V3FeCo4 (I4/mmm)

V3FeCo4 was modelled from Cr3FeCo4 (I4/mmm) by replacing Cr by V.

We optimised the atoms and lattice with plane-wave PBEsol, keeping the symmetry. For comparison we relaxed it with the machine-learned potential MACE-MPA-0.

Computing times, on virtual CPUs of a shared AMD EPYC server
Method | k-points | One run
PBEsol | 9×9×2 | 78 s on 1 CPU
MACE-MPA-0 | n/a | under 1 s on 1 CPU
One run is the wall time to compute the 16-atom cell from scratch, at fixed geometry with those k-points, plus any analysis of its bands, orbitals and charges, which differs between methods.

The density of states is a broadened average over interpolated bands, and can be 20% or more from the value at the Fermi level itself. Bulk V3FeCo4 was computed with one antiparallel order, which can lower its symmetry. At its relaxed geometry under PBEsol, the parallel order ends within 15 meV per magnetic atom, so the true order is left open.

The crystal is tetragonal (I4/mmm). Its 16-atom cell in POSCAR format:
V3FeCo4
1.0
0 -3.534 0
-3.534 0 0
0 0 -13.9498
V Fe Co
6 2 8
Direct
0 0 0
0.5 0.5 0.2532
0 0 0.2468
0.5 0.5 0.5
0 0 0.7532
0.5 0.5 0.7468
0.5 0.5 0
0 0 0.5
0 0.5 0.3785
0.5 0 0.1215
0.5 0 0.3785
0 0.5 0.1215
0.5 0 0.8785
0 0.5 0.6215
0 0.5 0.8785
0.5 0 0.6215

Formation energy (eV/atom): PBEsol gives −0.168, MACE-MPA-0 gives −0.112
Volume per atom (Å³): PBEsol gives 10.89, MACE-MPA-0 gives 11.43
Bulk modulus (GPa): PBEsol gives 250, MACE-MPA-0 gives 171
Density of states within 0.4 eV of E_F (states/eV per atom): PBEsol gives 1.12
Shear modulus (GPa): PBEsol gives 115, MACE-MPA-0 gives 59

It has no band gap in PBEsol, and the states at the Fermi level are mainly Co d and V d. r2SCAN in a DFT program has no result, as its relaxation didn't settle in 14 steps. The hybrid HSE06 in a DFT program has no result, as its electronic state failed the program's own checks.

At 0 K, PBEsol finds no imaginary vibration at the zone centre.